Crystal record: In3Ga2P4As (R3m)

The starting structure is that of InP (F-43m), with 2/5 of the In replaced by Ga and 1/5 of the P replaced by As in one ordered arrangement.

Structure relaxed by PBE in the program VASP. Relaxed separately: the machine-learned potential PET-OMAD-S.

Computing times, on virtual CPUs of a shared server
Method | k-points | One run
PBE (VASP) | 6×6×6 | 4.7 min on 1 CPU
PET-OMAD-S | n/a | under 1 s on 1 CPU
One run is the wall time to compute the 10-atom cell from scratch, at fixed geometry with those k-points, plus any analysis of its bands, orbitals and charges, which differs between methods.

The formation energy's elemental references include orthorhombic P.

{"space_group": "R3m (No. 160, hexagonal axes)", "abc_angstrom": [4.119, 4.119, 50.653], "angles": [90, 90, 120], "sites": [["P", "3a", 0, 0, 0.549], ["P", "3a", 0, 0, 0.1466], ["P", "3a", 0, 0, 0.752], ["P", "3a", 0, 0, 0.3498], ["Ga", "3a", 0, 0, 0.0023], ["Ga", "3a", 0, 0, 0.7991], ["As", "3a", 0, 0, 0.9534], ["In", "3a", 0, 0, 0.5996], ["In", "3a", 0, 0, 0.1975], ["In", "3a", 0, 0, 0.4007]]}

Method | Formation energy (eV/atom) | Volume per atom (Å³) | Bulk modulus (GPa) | Highest TO phonon at Γ (cm⁻¹)
PBE | −0.255 | 24.80 | 61 | 345
PET-OMAD-S | −0.233 | 23.81 | 66 | 355

It has no band gap in PBE.

At 0 K, PBE finds no imaginary vibration at the zone centre.